Relaxed structures: Sr2TiN2F2

In Sr2TiN2F2 at 10 GPa, every Ti atom was replaced by Mn or Zr. Each began in the structure of Sr2TiN2F2, and the atoms and the lattice relaxed at 10 GPa within its symmetry.

Sr2MnN2F2 (I4/mmm), at 10 GPa, spin-polarized, relaxed in PBEsol (VASP):
{"group": "I4/mmm", "cell": {"a": 3.629, "c": 13.495}, "sites": [["F", "4e", 0, 0, 0.1884], ["Mn", "2a", 0, 0, 0], ["N", "4c", 0, 0.5, 0], ["Sr", "4e", 0, 0, 0.3674]]}

Sr2MnN2F2 (I4/mmm), at 10 GPa, spin-polarized, relaxed in PBE (SIESTA):
{"group": "I4/mmm", "cell": {"a": 3.686, "c": 13.665}, "sites": [["F", "4e", 0, 0, 0.1881], ["Mn", "2a", 0, 0, 0], ["N", "4c", 0, 0.5, 0], ["Sr", "4e", 0, 0, 0.3675]]}

Sr2ZrN2F2 (I4/mmm), at 10 GPa, relaxed in PBEsol (VASP):
{"group": "I4/mmm", "cell": {"a": 4.201, "c": 12.051}, "sites": [["F", "4e", 0, 0, 0.1802], ["N", "4c", 0, 0.5, 0], ["Sr", "4e", 0, 0, 0.375], ["Zr", "2a", 0, 0, 0]]}

Sr2ZrN2F2 (I4/mmm), at 10 GPa, relaxed in PBE (SIESTA):
{"group": "I4/mmm", "cell": {"a": 4.233, "c": 12.29}, "sites": [["F", "4e", 0, 0, 0.1799], ["N", "4c", 0, 0.5, 0], ["Sr", "4e", 0, 0, 0.3741], ["Zr", "2a", 0, 0, 0]]}
